Relaxed structures: GaAlSb2

Films of GaAlSb2 with (11-20) faces were cut to different thicknesses. Each has the bulk's composition, and bare surfaces. Indices refer to the conventional cell of the ordered crystal (R3m). On the cubic axes of the simpler crystal in which Al and Ga aren't told apart, (11-20) is of the type {110}. The in-plane lattice was held at the bulk's, and all atoms relaxed.

The (11-20) surface of GaAlSb2 (R3m), 4.3 Å film, relaxed in PBEsol (VASP):
8
Lattice="7.5211 0 0 -2.5084 7.0926 0 0 0 15.1717" pbc="T T F"
Sb 3.95 2.519 6.226
Sb -1.038 6.058 6.192
Ga 3.563 0.138 7.297
Al 6.058 3.697 7.347
Al 7.313 0.151 7.824
Ga 2.309 3.684 7.875
Sb 2.696 6.066 8.945
Sb 0.216 2.512 8.98

The (11-20) surface of GaAlSb2 (R3m), 6.5 Å film, relaxed in PBEsol (VASP):
12
Lattice="7.5211 0 0 -2.5084 7.0926 0 0 0 17.3435" pbc="T T F"
Sb 3.701 2.683 6.244
Sb -1.27 6.235 6.219
Ga 3.561 0.146 6.974
Al 6.042 3.702 7.007
Sb 0.21 2.498 8.672
Ga 2.777 3.364 8.672
Sb 2.717 6.066 8.672
Al -2.203 6.868 8.672
Al 6.042 3.702 10.336
Ga 3.561 0.146 10.37
Sb 3.701 2.683 11.099
Sb -1.27 6.235 11.124

The (11-20) surface of GaAlSb2 (R3m), 8.7 Å film, relaxed in PBEsol (VASP):
16
Lattice="7.5211 0 0 -2.5084 7.0926 0 0 0 19.5152" pbc="T T F"
Sb 3.706 2.684 6.235
Sb -1.264 6.225 6.167
Ga 3.502 0.18 7.049
Al 5.991 3.746 7.096
Al -2.337 6.966 8.509
Ga 2.652 3.452 8.564
Sb 2.642 6.114 8.737
Sb 0.145 2.55 8.762
Sb 3.897 2.568 10.778
Sb -1.109 6.096 10.754
Al -1.083 3.42 11.006
Ga 1.397 6.998 10.952
Al 7.245 0.2 12.419
Ga 2.247 3.726 12.466
Sb -0.01 2.678 13.348
Sb 2.452 6.23 13.28
